Magnetic moments of Hf7Fe3B2C6 (P6/mmm)

The starting structure is that of Ta7Fe3B8 (P6/mmm), with the B on one of its sites replaced by C, and Ta replaced by Hf.

VASP relaxed the atoms and the lattice in PBE, with PBE PAW potentials (B, C, Fe_pv, Hf_pv), a 520 eV cutoff, Gaussian smearing of 0.1 eV and 4×4×8 k-points along the computed cell's own vectors. The spins are collinear and spin–orbit coupling is left out, so no moment has an orbital part. An atom's moment is the part within a sphere round it, so the atoms' moments needn't add up to the cell's. In a test, such moments on V to Ni lay typically 0.2 to 0.4 μB from measured ordered moments. In a test, a search of spin orders like the one below ended with antiparallel spins for three in four known antiferromagnets, and with parallel ones for seven in eight ferromagnets.

Computing times, on virtual CPUs of a shared server
Method | k-points | Work | Runs | Total CPU time
PBE (VASP) | 4×4×8 | 1 cell of 18 atoms, relaxed | 7 | 2.4 h
A total includes any relaxation, mostly from another method's geometry, and further runs for band edges, spin states, other properties or references, whose cells and meshes can differ.

A machine-learned potential finds that the relaxed structure, once disturbed, distorts and gains about 33 meV per atom or more. The PBE formation energy is against the pure elements, each relaxed by the same method, and has no fitted corrections. In a test on known compounds, such values lay typically 0.05 eV per atom from measured enthalpies, and over 0.18 in one case of ten. It doesn't show whether the crystal is stable against other compounds.

The crystal is hexagonal (P6/mmm). Its 18-atom cell in JSON:
{"lattice_angstrom": [[8.3661, 0.0, 0.0], [-4.1831, 7.2453, 0.0], [0.0, 0.0, 3.389]], "species": ["B", "B", "C", "C", "C", "C", "C", "C", "Fe", "Fe", "Fe", "Hf", "Hf", "Hf", "Hf", "Hf", "Hf", "Hf"], "fractional": [[0.3333, 0.6667, 0.5], [0.6667, 0.3333, 0.5], [0.2016, 0.0, 0.5], [0.2016, 0.2016, 0.5], [0.0, 0.2016, 0.5], [0.7984, 0.0, 0.5], [0.7984, 0.7984, 0.5], [0.0, 0.7984, 0.5], [0.5, 0.0, 0.5], [0.5, 0.5, 0.5], [0.0, 0.5, 0.5], [0.0, 0.0, 0.0], [0.2097, 0.4194, 0.0], [0.7903, 0.2097, 0.0], [0.5806, 0.7903, 0.0], [0.7903, 0.5806, 0.0], [0.2097, 0.7903, 0.0], [0.4194, 0.2097, 0.0]]}

Spin moments in μB, in the same order of atoms:
PBE: −0.01 −0.01 0.01 0.01 0.00 0.01 0.01 0.00 1.68 1.68 −1.77 −0.01 0.00 0.00 −0.07 0.00 0.00 −0.07

Net spin moment of the 18-atom cell: PBE gives 1.49 μB
Formation energy: PBE gives −0.210 eV/atom
Volume: PBE gives 11.41 Å³ per atom

In PBE the state given has antiparallel spins that don't cancel, and no gap or one of under 0.1 eV. Its spins started with sizes of 3 μB on Fe. The crystal was first relaxed from a start with parallel spins, and one other pattern of signs was then tried at that geometry. That lay 22 meV per atom of Fe below the first state, so it was relaxed in its turn and is the one given. The first had parallel spins, with a net moment of 4.55 μB for this cell. An order that wasn't tried may lie lower. The relaxation kept the symmetry of the atoms and their starting spins. Any distortions of under 0.02 Å were then averaged out.